Crystal record: CdSn4Se5 (I4/m)

The starting structure is a calculated one from the Alexandria database (agm006130060).

The geometry is from r2SCAN (our DFT code, 500 eV cutoff) under symmetry constraints. Single-point runs followed with the hybrid HSE06 (our DFT code). Values from PBEsol (our DFT code) and the machine-learned potential PET-MAD-S 1.6 follow a separate relaxation.

Computing times, on virtual CPUs of a shared AMD EPYC server
Method | k-points | One run
r2SCAN (our DFT code) | 5×5×5 | 63 s on 1 CPU
r2SCAN (VASP) | 5×5×5 | not given
PBEsol (our DFT code) | 5×5×5 | 43 s on 1 CPU
sX-LDA (VASP) | 3×3×3 | not given
HSE06 (our DFT code) | 3×3×3 | 40 s on 2 CPUs
PET-MAD-S 1.6 | n/a | under 1 s on 1 CPU
One run is the wall time to compute the 10-atom cell from scratch, at fixed geometry with those k-points, plus any analysis of its bands, orbitals and charges, which differs between methods. Semilocal runs correct the energies, forces and stresses of HSE06 (our DFT code) for a coarse k-mesh, and a single run's time leaves them out.

The HSE06 k-mesh is coarse, which can put its gap about 0.1 eV off. A review of the runs doubts the band gap, harmonic-mean electron mass and harmonic-mean hole mass from r2SCAN (our DFT code), sX-LDA (VASP) and HSE06 (our DFT code), as the cell's symmetry or starting geometry may have kept it from a lower structure.

Band gap (eV): r2SCAN gives 0.11, HSE06 gives 0.34, PBEsol gives 0.00
Formation energy (eV/atom): r2SCAN gives −0.453, PBEsol gives −0.445, PET-MAD-S 1.6 gives −0.462
Volume per atom (Å³): r2SCAN gives 26.62, PBEsol gives 25.62, PET-MAD-S 1.6 gives 26.61
Bulk modulus (GPa): PBEsol gives 55
Harmonic-mean electron mass (m_e): HSE06 gives 0.196
Harmonic-mean hole mass (m_e): HSE06 gives 0.23
Shear modulus (GPa): PBEsol gives 25
Debye temperature from elasticity (K): PBEsol gives 225
Highest TO phonon at Γ (cm⁻¹): PBEsol gives 137, PET-MAD-S 1.6 gives 142

At 0 K, PBEsol finds no imaginary vibration at the zone centre, though PET-MAD-S 1.6 finds it unstable, with imaginary vibration at the zone centre (down to 44i cm⁻¹).

The crystal is tetragonal (I4/m). Its primitive cell in fractional coordinates:
a, b, c = 7.307, 7.307, 7.307 Å; α, β, γ = 99.68°, 99.68°, 131.57°
Se 0.5266 0.5266 0
Se 0.3125 0.1247 0.384
Se 0.1247 0.7406 0.8121
Se 0.7406 0.9285 0.616
Se 0.9285 0.3125 0.1879
Cd 0.0266 0.0266 0
Sn 0.8221 0.6326 0.4015
Sn 0.6326 0.231 0.8104
Sn 0.231 0.4206 0.5985
Sn 0.4206 0.8221 0.1896

Cd has 6 Se at 2.85 to 3.00 Å; Sn has 6 Se at 2.89 to 3.18 Å.